Relaxed structures: Cu2NiSnO4

In Cu2NiSnO4, one Cu atom in 8 (site 1 of 2) was replaced by Mg, Zn or Cd. All runs used one cell of 32 atoms, in which the atoms and the lattice relaxed.

Cu2NiSnO4 (P2/m), spin-polarized, relaxed in r2SCAN:
{"group": "P2/m", "cell": {"a": 5.331, "b": 3.157, "c": 6.044, "beta": 107.77}, "sites": [["Cu", "1a", 0, 0, 0], ["Cu", "1e", 0.5, 0.5, 0], ["Ni", "1f", 0, 0.5, 0.5], ["O", "2m", 0.1085, 0, 0.3206], ["O", "2n", 0.3973, 0.5, 0.6821], ["Sn", "1g", 0.5, 0, 0.5]]}

Cu2NiSnO4 (P2/m), spin-polarized, relaxed in PBEsol:
{"group": "P2/m", "cell": {"a": 5.309, "b": 3.156, "c": 6.014, "beta": 107.65}, "sites": [["Cu", "1a", 0, 0, 0], ["Cu", "1e", 0.5, 0.5, 0], ["Ni", "1f", 0, 0.5, 0.5], ["O", "2m", 0.1045, 0, 0.3201], ["O", "2n", 0.3927, 0.5, 0.6826], ["Sn", "1g", 0.5, 0, 0.5]]}

Cu2NiSnO4 (P2/m), spin-polarized, relaxed in r2SCAN+rVV10:
{"group": "P2/m", "cell": {"a": 5.302, "b": 3.142, "c": 6.034, "beta": 107.61}, "sites": [["Cu", "1a", 0, 0, 0], ["Cu", "1e", 0.5, 0.5, 0], ["Ni", "1f", 0, 0.5, 0.5], ["O", "2m", 0.1077, 0, 0.3202], ["O", "2n", 0.3966, 0.5, 0.6825], ["Sn", "1g", 0.5, 0, 0.5]]}

Mg substituting for Cu (site 1 of 2) in Cu2NiSnO4 (P2/m), 1 in 8, spin-polarized, relaxed in r2SCAN:
{"group": "C2/m", "cell": {"a": 10.7, "b": 12.661, "c": 6.811, "beta": 121.57}, "sites": [["Cu", "2b", 0, 0.5, 0], ["Cu", "4g", 0, 0.2504, 0], ["Cu", "8j", 0.2475, 0.3748, 0.999], ["Mg", "2a", 0, 0, 0], ["Ni", "8j", 0.2482, 0.3746, 0.4953], ["O", "4i", 0.1038, 0.5, 0.3181], ["O", "4i", 0.1081, 0, 0.3277], ["O", "8j", 0.105, 0.2496, 0.3191], ["O", "8j", 0.1437, 0.1255, 0.6846], ["O", "8j", 0.1438, 0.3752, 0.6821], ["Sn", "2c", 0, 0, 0.5], ["Sn", "2d", 0, 0.5, 0.5], ["Sn", "4h", 0, 0.25, 0.5]]}

Mg substituting for Cu (site 1 of 2) in Cu2NiSnO4 (P2/m), 1 in 8, spin-polarized, relaxed in PBEsol:
{"group": "C2/m", "cell": {"a": 10.655, "b": 12.657, "c": 6.79, "beta": 121.69}, "sites": [["Cu", "2b", 0, 0.5, 0], ["Cu", "4g", 0, 0.2514, 0], ["Cu", "8j", 0.2463, 0.3735, 0.9989], ["Mg", "2a", 0, 0, 0], ["Ni", "8j", 0.2482, 0.3745, 0.4953], ["O", "4i", 0.1053, 0.5, 0.3176], ["O", "4i", 0.1104, 0, 0.3294], ["O", "8j", 0.1065, 0.2497, 0.3186], ["O", "8j", 0.1461, 0.1255, 0.6856], ["O", "8j", 0.1462, 0.3751, 0.6833], ["Sn", "2c", 0, 0, 0.5], ["Sn", "2d", 0, 0.5, 0.5], ["Sn", "4h", 0, 0.2501, 0.5]]}

Mg substituting for Cu (site 1 of 2) in Cu2NiSnO4 (P2/m), 1 in 8, spin-polarized, relaxed in r2SCAN+rVV10:
{"group": "C2/m", "cell": {"a": 10.642, "b": 12.602, "c": 6.8, "beta": 121.5}, "sites": [["Cu", "2b", 0, 0.5, 0], ["Cu", "4g", 0, 0.2508, 0], ["Cu", "8j", 0.247, 0.3746, 0.9991], ["Mg", "2a", 0, 0, 0], ["Ni", "8j", 0.2482, 0.3746, 0.4955], ["O", "4i", 0.1039, 0.5, 0.3177], ["O", "4i", 0.1084, 0, 0.3275], ["O", "8j", 0.1052, 0.2496, 0.3187], ["O", "8j", 0.1442, 0.3751, 0.6826], ["O", "8j", 0.1442, 0.1255, 0.6849], ["Sn", "2c", 0, 0, 0.5], ["Sn", "2d", 0, 0.5, 0.5], ["Sn", "4h", 0, 0.25, 0.5]]}

Zn substituting for Cu (site 1 of 2) in Cu2NiSnO4 (P2/m), 1 in 8, spin-polarized, relaxed in r2SCAN:
{"group": "C2/m", "cell": {"a": 10.692, "b": 12.659, "c": 6.779, "beta": 121.35}, "sites": [["Cu", "2b", 0, 0.5, 0], ["Cu", "4g", 0, 0.2484, 0], ["Cu", "8j", 0.2493, 0.3752, 0.9992], ["Ni", "8j", 0.248, 0.3742, 0.4962], ["O", "4i", 0.1052, 0.5, 0.3191], ["O", "4i", 0.1078, 0, 0.3219], ["O", "8j", 0.1057, 0.2492, 0.3195], ["O", "8j", 0.1431, 0.375, 0.6818], ["O", "8j", 0.1432, 0.1249, 0.6834], ["Sn", "2c", 0, 0, 0.5], ["Sn", "2d", 0, 0.5, 0.5], ["Sn", "4h", 0, 0.2499, 0.5], ["Zn", "2a", 0, 0, 0]]}

Zn substituting for Cu (site 1 of 2) in Cu2NiSnO4 (P2/m), 1 in 8, spin-polarized, relaxed in PBEsol:
{"group": "C2/m", "cell": {"a": 10.648, "b": 12.657, "c": 6.75, "beta": 121.41}, "sites": [["Cu", "2b", 0, 0.5, 0], ["Cu", "4g", 0, 0.2482, 0], ["Cu", "8j", 0.2488, 0.3749, 0.9993], ["Ni", "8j", 0.248, 0.3741, 0.4964], ["O", "4i", 0.1071, 0.5, 0.3189], ["O", "4i", 0.1097, 0, 0.3214], ["O", "8j", 0.1073, 0.249, 0.3189], ["O", "8j", 0.1454, 0.3748, 0.6828], ["O", "8j", 0.1457, 0.1246, 0.6841], ["Sn", "2c", 0, 0, 0.5], ["Sn", "2d", 0, 0.5, 0.5], ["Sn", "4h", 0, 0.2498, 0.5], ["Zn", "2a", 0, 0, 0]]}

Zn substituting for Cu (site 1 of 2) in Cu2NiSnO4 (P2/m), 1 in 8, spin-polarized, relaxed in r2SCAN+rVV10:
{"group": "C2/m", "cell": {"a": 10.633, "b": 12.599, "c": 6.769, "beta": 121.27}, "sites": [["Cu", "2b", 0, 0.5, 0], ["Cu", "4g", 0, 0.2484, 0], ["Cu", "8j", 0.2492, 0.3752, 0.9991], ["Ni", "8j", 0.248, 0.3742, 0.4961], ["O", "4i", 0.1053, 0.5, 0.3186], ["O", "4i", 0.1082, 0, 0.3219], ["O", "8j", 0.1059, 0.2491, 0.3191], ["O", "8j", 0.1435, 0.375, 0.6822], ["O", "8j", 0.1437, 0.1249, 0.6839], ["Sn", "2c", 0, 0, 0.5], ["Sn", "2d", 0, 0.5, 0.5], ["Sn", "4h", 0, 0.2499, 0.5], ["Zn", "2a", 0, 0, 0]]}

Cd substituting for Cu (site 1 of 2) in Cu2NiSnO4 (P2/m), 1 in 8, spin-polarized, relaxed in r2SCAN:
{"group": "C2/m", "cell": {"a": 10.706, "b": 12.633, "c": 6.859, "beta": 121.43}, "sites": [["Cd", "2a", 0, 0, 0], ["Cu", "2b", 0, 0.5, 0], ["Cu", "4g", 0, 0.2449, 0], ["Cu", "8j", 0.2472, 0.1263, 0.0057], ["Ni", "8j", 0.2439, 0.3737, 0.4839], ["O", "4i", 0.0985, 0.5, 0.3124], ["O", "4i", 0.1226, 0, 0.3563], ["O", "8j", 0.1043, 0.2474, 0.3189], ["O", "8j", 0.1425, 0.1263, 0.6905], ["O", "8j", 0.1442, 0.3749, 0.6785], ["Sn", "2c", 0, 0, 0.5], ["Sn", "2d", 0, 0.5, 0.5], ["Sn", "4h", 0, 0.2498, 0.5]]}

Cd substituting for Cu (site 1 of 2) in Cu2NiSnO4 (P2/m), 1 in 8, spin-polarized, relaxed in PBEsol:
{"group": "C2/m", "cell": {"a": 10.655, "b": 12.63, "c": 6.82, "beta": 121.37}, "sites": [["Cd", "2a", 0, 0, 0], ["Cu", "2b", 0, 0.5, 0], ["Cu", "4g", 0, 0.2443, 0], ["Cu", "8j", 0.2474, 0.1269, 0.0055], ["Ni", "8j", 0.244, 0.3737, 0.4843], ["O", "4i", 0.1008, 0.5, 0.3121], ["O", "4i", 0.1248, 0, 0.3549], ["O", "8j", 0.1063, 0.2473, 0.3182], ["O", "8j", 0.145, 0.126, 0.6912], ["O", "8j", 0.1463, 0.3748, 0.6795], ["Sn", "2c", 0, 0, 0.5], ["Sn", "2d", 0, 0.5, 0.5], ["Sn", "4h", 0, 0.2497, 0.5]]}

Cd substituting for Cu (site 1 of 2) in Cu2NiSnO4 (P2/m), 1 in 8, spin-polarized, relaxed in r2SCAN+rVV10:
{"group": "C2/m", "cell": {"a": 10.644, "b": 12.575, "c": 6.847, "beta": 121.34}, "sites": [["Cd", "2a", 0, 0, 0], ["Cu", "2b", 0, 0.5, 0], ["Cu", "4g", 0, 0.245, 0], ["Cu", "8j", 0.2475, 0.1265, 0.0057], ["Ni", "8j", 0.2438, 0.3737, 0.4838], ["O", "4i", 0.0987, 0.5, 0.3119], ["O", "4i", 0.1229, 0, 0.3558], ["O", "8j", 0.1045, 0.2473, 0.3184], ["O", "8j", 0.1431, 0.1262, 0.6909], ["O", "8j", 0.1447, 0.3749, 0.6789], ["Sn", "2c", 0, 0, 0.5], ["Sn", "2d", 0, 0.5, 0.5], ["Sn", "4h", 0, 0.2498, 0.5]]}
